Trigonal Nb2Ta2S3Te3Se2 from first principles

This crystal was derived from W2Mo2S3Se5 (P3m1; itself made from WSe2 by substitution) by replacing Mo by Ta, then replacing 60% of the Se by Te in an ordered pattern, then replacing W by Nb.

How was it computed?
rVV10: plane-wave DFT, gave the structure

Computing times, on virtual CPUs of a shared Intel Xeon (Granite Rapids) server
Method | k-points | One run
rVV10 | 11×11×1 | 98 s on 1 CPU
r2SCAN | 11×11×1 | 86 s on 1 CPU
One run is the wall time to compute the 12-atom cell from scratch, at fixed geometry with those k-points, plus any analysis of its bands, orbitals and charges, which differs between methods.

The density of states is a broadened average over interpolated bands, and can be 20% or more from the value at the Fermi level itself. The formation energy's elemental references include the S8 molecule. The geometry comes from the rVV10 functional, which tends to make lattice constants too large, by up to about 3%.

Where are the atoms?
The crystal is trigonal, P3m1 (No. 156), with a = 3.536 Å, c = 26.254 Å. Its sites are S 1a (0, 0, 0.4294), 1a (0, 0, 0.3132), 1b (1/3, 2/3, 0.0616); Te 1b (1/3, 2/3, 0.1915), 1a (0, 0, 0.8133), 1b (1/3, 2/3, 0.5511); Se 1a (0, 0, 0.9502), 1b (1/3, 2/3, 0.6882); Ta 1a (0, 0, 0.1161), 1a (0, 0, 0.6256); Nb 1b (1/3, 2/3, 0.3713), 1b (1/3, 2/3, 0.8884).

What does the calculation predict?
Property | rVV10
Formation energy (eV/atom) | −0.705
Volume per atom (Å³) | 23.69
Density of states within 0.4 eV of E_F (states/eV per atom) | 0.77

It has no band gap in rVV10, and the states at the Fermi level are mainly Nb d and Ta d.